Pd3TeS5 (Cm)

Pd3TeS5 was built from Pt3TeS5 (Cm; itself made from PtS2 by substitution) by replacing Pt by Pd.

Our DFT code relaxed the cell in r2SCAN+D3(BJ), with our DFT code's soft PAW datasets, plane waves to 500 eV, Gaussian smearing of 0.1 eV. A copy was also relaxed with the hybrid HSE06+D3(BJ) (our DFT code) and rVV10 (our DFT code).

Computing times, on virtual CPUs of a shared AMD EPYC server
Method | k-points | One run
r2SCAN+D3(BJ) (our DFT code) | 8×8×4 | 2.2 min on 1 CPU
rVV10 (our DFT code) | 8×8×4 | 86 s on 1 CPU
SCAN+rVV10 (VASP) | 8×8×4 | not given
LAK (VASP) | 8×8×4 | not given
HSE06+D3(BJ) (our DFT code) | 8×8×4 | 1.7 min on 6 CPUs
One run is the wall time to compute the 9-atom cell from scratch, at fixed geometry with those k-points, plus any analysis of its bands, orbitals and charges, which differs between methods.

The formation energy's elemental references include the S8 molecule. HSE06+D3(BJ) (our DFT code): In tests on layered crystals, this functional made a layer's own lattice about 1% too small, and put the layers about 3% too close. HSE06+D3(BJ) tends to make a metal's bands too wide and its moments too large, so a GGA is often nearer to measurement. The density of states is a broadened average over interpolated bands, and can be 20% or more from the value at the Fermi level itself.

Formation energy (eV/atom): r2SCAN+D3(BJ) gives −0.322, HSE06+D3(BJ) gives −0.336, rVV10 gives −0.295
Volume per atom (Å³): r2SCAN+D3(BJ) gives 18.95, HSE06+D3(BJ) gives 18.03, rVV10 gives 19.95
Bulk modulus (GPa): rVV10 gives 43
Density of states within 0.4 eV of E_F (states/eV per atom): r2SCAN+D3(BJ) gives 0.31, HSE06+D3(BJ) gives 0.19, rVV10 gives 0.37

It has no band gap in r2SCAN+D3(BJ), and the states at the Fermi level are mainly S p and Pd d. It has none in HSE06+D3(BJ) either.

At 0 K, r2SCAN+D3(BJ) finds no imaginary vibration at the zone centre.

The crystal is monoclinic (Cm). Its primitive cell in POSCAR format:
Pd3TeS5
1.0
-1.8087 0.6767 -5.8563
1.8087 0.6767 -5.8563
0 -8.0266 -0.222
S Te Pd
5 1 3
Direct
0.6914 0.6914 0.6469
0.0223 0.0223 0.3406
0.2932 0.2932 0.3547
0.3719 0.3719 0.9494
0.6323 0.6323 0.0494
0.995 0.995 0.6599
0.002 0.002 0.0024
0.333 0.333 0.6503
0.6588 0.6588 0.3463